Crystal record: W4C3Si (P63/mmc)

The starting structure is that of Nb4AlC3 (P6_3/mmc), with Al replaced by Si and Nb replaced by W.

How was it computed?
Our DFT code relaxed the cell in r2SCAN, with our DFT code's soft PAW datasets, plane waves to 500 eV, Gaussian smearing of 0.1 eV. A copy was also relaxed with PBEsol (our DFT code), the machine-learned potential MACE-MPA-0 and mBEEF (VASP).

Computing times, on virtual CPUs of a shared Intel Xeon server
Method | k-points | One run
r2SCAN (our DFT code) | 11×11×2 | 2.1 min on 1 CPU
r2SCAN (VASP) | 11×11×2 | not given
PBEsol (our DFT code) | 11×11×2 | 63 s on 1 CPU
r2SCAN+SOC (our DFT code) | 11×11×2 | 2.4 min on 2 CPUs
mBEEF (VASP) | 11×11×2 | not given
HSE06 (our DFT code) | 10×10×2 | 67 s on 8 CPUs
MACE-MPA-0 | n/a | under 1 s on 1 CPU
One run is the wall time to compute the 16-atom cell from scratch, at fixed geometry with those k-points, plus any analysis of its bands, orbitals and charges, which differs between methods.

The formation energy's elemental references include diamond-cubic C. mBEEF is a meta-GGA that was fitted to molecules, solids and adsorption together. The density of states is a broadened average over interpolated bands, and can be 20% or more from the value at the Fermi level itself.

Where are the atoms?
The crystal is hexagonal, P63/mmc (No. 194), with a = 3.082 Å, c = 22.512 Å. Its sites are C 4f (2/3, 1/3, 0.1136), 2a (0, 0, 0); Si 2c (1/3, 2/3, 1/4); W 4e (0, 0, 0.1651), 4f (1/3, 2/3, 0.0573).

What is known of its stability?
At 0 K, PBEsol finds no imaginary vibration at the zone centre. In r2SCAN it is unstable against its elements.

What does the calculation predict?
Property | r2SCAN | PBEsol | MACE-MPA-0 | mBEEF
Formation energy (eV/atom) | 0.204 | 0.122 | 0.084 | 0.322
Bulk modulus (GPa) | n/a | 284 | 276 | n/a
Density of states within 0.4 eV of E_F (states/eV per atom) | 0.55 | 0.57 | n/a | 0.47